Relaxed structures: Mg2SnGeO6

One point defect at a time was put into Mg2SnGeO6: Ge-on-Mg antisite (site 1 of 2); Mg-on-Ge antisite; Sn vacancy. The perfect cell has 40 atoms. Its lattice was held, and the atoms relaxed.

A neutral Ge-on-Mg antisite (site 1 of 2) in Mg2SnGeO6 (R3), 40-atom cell, relaxed in PBEsol (VASP):
{"group": "R3", "cell": {"a": 10.262, "c": 13.85}, "sites": [["Ge", "3a", 0, 0, 0.1487], ["Ge", "3a", 0, 0, 0.3648], ["Ge", "9b", 0.1685, 0.8315, 0.4856], ["Mg", "3a", 0, 0, 0.6439], ["Mg", "9b", 0.0009, 0.5011, 0.3597], ["Mg", "9b", 0.0026, 0.5019, 0.6436], ["O", "9b", 0.0185, 0.8512, 0.0849], ["O", "9b", 0.0195, 0.3517, 0.085], ["O", "9b", 0.0232, 0.1857, 0.5771], ["O", "9b", 0.0241, 0.6879, 0.5807], ["O", "9b", 0.1315, 0.6687, 0.0839], ["O", "9b", 0.1499, 0.0066, 0.2429], ["O", "9b", 0.1611, 0.1462, 0.7532], ["O", "9b", 0.1641, 0.4765, 0.5799], ["Sn", "3a", 0, 0, 0.8538], ["Sn", "9b", 0.0008, 0.5013, 0.8531]]}

A neutral Mg-on-Ge antisite in Mg2SnGeO6 (R3), 40-atom cell, spin-polarized, relaxed in PBEsol (VASP):
{"group": "R3", "cell": {"a": 10.262, "c": 13.85}, "sites": [["Ge", "9b", 0.0004, 0.5006, 0.1512], ["Mg", "3a", 0, 0, 0.1485], ["Mg", "3a", 0, 0, 0.354], ["Mg", "3a", 0, 0, 0.642], ["Mg", "9b", 0.0018, 0.502, 0.3587], ["Mg", "9b", 0.0024, 0.5028, 0.6439], ["O", "9b", 0.015, 0.3478, 0.0873], ["O", "9b", 0.0216, 0.8378, 0.0816], ["O", "9b", 0.0229, 0.6881, 0.5774], ["O", "9b", 0.0235, 0.1871, 0.5786], ["O", "9b", 0.1519, 0.667, 0.0854], ["O", "9b", 0.1528, 0.002, 0.2523], ["O", "9b", 0.1642, 0.1465, 0.7518], ["O", "9b", 0.1659, 0.477, 0.5799], ["Sn", "3a", 0, 0, 0.8524], ["Sn", "9b", 0.0025, 0.4999, 0.8527]]}
